CaAu4Bi4 (I4/m)

The starting structure is a calculated one from the Alexandria database (agm003593909).

We optimised the atoms and lattice with plane-wave PBEsol in our DFT code, keeping the symmetry. For comparison we relaxed it with the hybrid HSE06 (our DFT code), the machine-learned potential PET-OMat-S and r2SCAN (our DFT code).

Computing times, on virtual CPUs of a shared AMD EPYC server
Method | k-points | One run
PBEsol (our DFT code) | 7×7×7 | 61 s on 1 CPU
rMS-RPBEl (VASP) | 7×7×7 | not given
r2SCAN (our DFT code) | 7×7×7 | 58 s on 1 CPU
HSE06 (our DFT code) | 7×7×7 | 38 s on 16 CPUs
HSEsol (our DFT code) | 7×7×7 | 40 s on 16 CPUs
PET-OMat-S | n/a | under 1 s on 1 CPU
One run is the wall time to compute the 9-atom cell from scratch, at fixed geometry with those k-points, plus any analysis of its bands, orbitals and charges, which differs between methods.

PBEsol: This metal's shear constants change too much with the k-mesh or smearing to give. HSE06 tends to make a metal's bands too wide and its moments too large, so a GGA is often nearer to measurement. The density of states is a broadened average over interpolated bands, and can be 20% or more from the value at the Fermi level itself.

Property | PBEsol | HSE06 | PET-OMat-S | r2SCAN
Formation energy (eV/atom) | −0.243 | −0.230 | −0.239 | −0.236
Volume per atom (Å³) | 25.96 | 27.04 | 27.50 | 26.98
Bulk modulus (GPa) | 56 | n/a | 41 | 47
Density of states at E_F (states/eV per atom) | 0.39 | 0.29 | n/a | 0.35
Highest phonon at Γ (cm⁻¹) | 184 | n/a | 169 | 181

It has no band gap in PBEsol. It has none in HSE06 or HSEsol either.

At 0 K, PBEsol finds no imaginary vibration at the zone centre.

The crystal is tetragonal (I4/m). Its primitive cell in extended XYZ format, in Å:
9
Lattice="-4.9108 4.9108 2.4221 4.9108 -4.9108 2.4221 4.9108 4.9108 -2.4221" pbc="T T T"
Ca 0 0 0
Au 4.175 3.066 0
Au 0.736 1.845 2.422
Au 3.066 5.647 0
Au 1.845 -0.736 2.422
Bi 6.45 1.347 0
Bi -1.539 3.564 2.422
Bi 1.347 3.371 0
Bi 3.564 1.539 2.422